Relaxed structures: CaSnO3

Hydrostatic pressure was applied to CaSnO3. The atoms and the lattice relaxed at each pressure.

CaSnO3 (R3m), at 4 GPa, relaxed in LDA (Quantum ESPRESSO):
{"group": "R3m", "cell": {"a": 5.58, "c": 6.99}, "sites": [["Ca", "3a", 0, 0, 0.0466], ["O", "9b", 0.0165, 0.5082, 0.9756], ["Sn", "3a", 0, 0, 0.4976]]}

CaSnO3 (R3m), at 8 GPa, relaxed in LDA (Quantum ESPRESSO):
{"group": "R3m", "cell": {"a": 5.543, "c": 6.925}, "sites": [["Ca", "3a", 0, 0, 0.0427], ["O", "9b", 0.0161, 0.508, 0.9768], ["Sn", "3a", 0, 0, 0.498]]}

CaSnO3 (R3m), at 16 GPa, relaxed in LDA (Quantum ESPRESSO):
{"group": "R3m", "cell": {"a": 5.48, "c": 6.814}, "sites": [["Ca", "3a", 0, 0, 0.0359], ["O", "9b", 0.0154, 0.5077, 0.9788], ["Sn", "3a", 0, 0, 0.4989]]}
